Relaxed structures: ScAl5N6

In ScAl5N6, one N atom in 18 (site 5 of 6) was replaced by C or Si. All runs used one cell of 36 atoms, in which the atoms and the lattice relaxed.

C substituting for N (site 5 of 6) in ScAl5N6 (Cm), 1 in 18, spin-polarized, relaxed in PBEsol (VASP):
36
Lattice="4.7941 5.7256 -0.0463 4.7941 -5.7256 0.0463 0 -1.6603 -7.2758" pbc="T T T"
N 1.572 -2.567 -6.738
N 8.016 -2.567 -6.738
C 4.794 -2.487 -6.706
Al 4.794 3.093 -5.687
Al 3.143 -2.648 -5.627
Al 6.445 -2.648 -5.627
Sc 4.794 -0.058 -5.347
Sc 1.598 -0.023 -5.3
Sc 7.99 -0.023 -5.3
N 4.794 -6.771 -4.584
N 3.191 -1.048 -4.624
N 6.397 -1.048 -4.624
N 4.794 1.772 -4.304
N 3.184 -3.945 -4.225
N 6.404 -3.945 -4.225
Al 4.794 -3.911 -3.18
Al 3.202 1.822 -3.229
Al 6.387 1.822 -3.229
Al 3.199 -1.318 -2.779
Al 6.389 -1.318 -2.779
Al 4.794 4.411 -2.832
N 1.599 -2.213 -2.275
N 4.794 -2.219 -2.252
N 7.989 -2.213 -2.275
N 4.794 -5.329 -1.868
N 3.191 0.405 -1.941
N 6.398 0.405 -1.941
Al 1.607 0.452 -0.868
Al 4.794 0.515 -0.896
Al 7.981 0.452 -0.868
Al 3.196 3.148 -0.485
Al 6.393 3.148 -0.485
Al 4.794 -2.643 -0.419
N 4.794 2.24 -0.061
N 3.181 -3.544 0.005
N 6.407 -3.544 0.005

Si substituting for N (site 5 of 6) in ScAl5N6 (Cm), 1 in 18, spin-polarized, relaxed in PBEsol (VASP):
36
Lattice="4.8148 5.8032 0.0612 4.8148 -5.8032 -0.0612 0 -1.8209 -7.4561" pbc="T T T"
Si 4.815 -2.88 -6.875
N 1.569 -2.804 -6.91
N 8.061 -2.804 -6.91
Al 4.815 3.057 -5.732
Al 2.92 -2.656 -5.546
Al 6.71 -2.656 -5.546
Sc 4.815 -0.204 -5.473
Sc 1.562 0.053 -5.444
Sc 8.068 0.053 -5.444
N 4.815 -6.905 -4.853
N 3.098 -1.021 -4.692
N 6.532 -1.021 -4.692
N 4.815 1.725 -4.352
N 3.147 -4.044 -4.305
N 6.483 -4.044 -4.305
Al 4.815 -4.007 -3.356
Al 3.244 1.801 -3.226
Al 6.385 1.801 -3.226
Al 3.213 -1.365 -2.852
Al 6.417 -1.365 -2.852
Al 4.815 4.455 -2.833
N 4.815 -2.345 -2.47
N 1.593 -2.274 -2.357
N 8.036 -2.274 -2.357
N 4.815 -5.443 -2.009
N 3.219 0.35 -1.992
N 6.41 0.35 -1.992
Al 4.815 0.642 -1.008
Al 1.651 0.369 -0.885
Al 7.978 0.369 -0.885
Al 4.815 -3.008 -0.707
Al 3.197 3.16 -0.438
Al 6.433 3.16 -0.438
N 3.143 -3.738 -0.147
N 6.487 -3.738 -0.147
N 4.815 2.273 -0.039
